Monoclinic Sn5ZnO6 from first principles

The starting structure is that of SnO (P4/nmm), with 1/6 of the Sn replaced by Zn in one ordered arrangement.

We optimised the atoms and lattice with plane-wave r2SCAN+D3(BJ) in VASP, keeping the symmetry. We then ran the hybrid HSE06@PBE (GPAW) on the result. For comparison we relaxed it with PBE+D3(BJ) (VASP).

Computing times, on virtual CPUs of a shared server
Method | k-points | One run
r2SCAN+D3(BJ) (VASP) | 4×6×3 | not given
r2SCAN+D3(BJ) (GPAW) | 4×6×3 | 20 min on 8 CPUs
PBE+D3(BJ) (VASP) | 4×6×3 | not given
r2SCAN (VASP) | 4×6×3 | not given
HSE06@PBE (GPAW) | 2×4×2 | 5.8 min on 4 CPUs
One run is the wall time to compute the 12-atom cell from scratch, at fixed geometry with those k-points, plus any analysis of its bands, orbitals and charges, which differs between methods.

The crystal is monoclinic (Pm). Its primitive cell in POSCAR format:
Sn5ZnO6
1.0
6.0593 0 -0.0195
0 3.8418 0
-0.8488 0 8.8886
O Zn Sn
6 1 5
Direct
0.1729 0.5 0.8266
0.0146 0 0.0024
0.4877 0.5 0.497
0.3093 0 0.6531
0.8268 0.5 0.1694
0.6503 0 0.3316
0.9321 0.5 0.9648
0.3294 0 0.9018
0.4968 0.5 0.2487
0.6426 0 0.5758
0.9853 0 0.2487
0.1523 0.5 0.5802

Zn has 4 O at 1.99 to 2.00 Å; Sn has 4 O at 2.18 to 2.23 Å.

Property | Method and value
Band gap (eV) | r2SCAN+D3(BJ) gives 0.75, HSE06@PBE gives 1.10, PBE+D3(BJ) gives 0.58
Formation energy (eV/atom) | r2SCAN+D3(BJ) gives −1.386, PBE+D3(BJ) gives −1.300
Volume per atom (Å³) | r2SCAN+D3(BJ) gives 17.24, PBE+D3(BJ) gives 17.49
Mean static permittivity | PBE+D3(BJ) gives 17.5
Bulk modulus (GPa) | PBE+D3(BJ) gives 36
Harmonic-mean electron mass (m_e) | r2SCAN+D3(BJ) gives 0.433, PBE+D3(BJ) gives 0.394

In r2SCAN+D3(BJ) the gap is indirect; the valence edge is mainly Sn s and O p; the conduction edge is mainly Sn p.

At 0 K, PBE+D3(BJ) finds no imaginary vibration at the zone centre.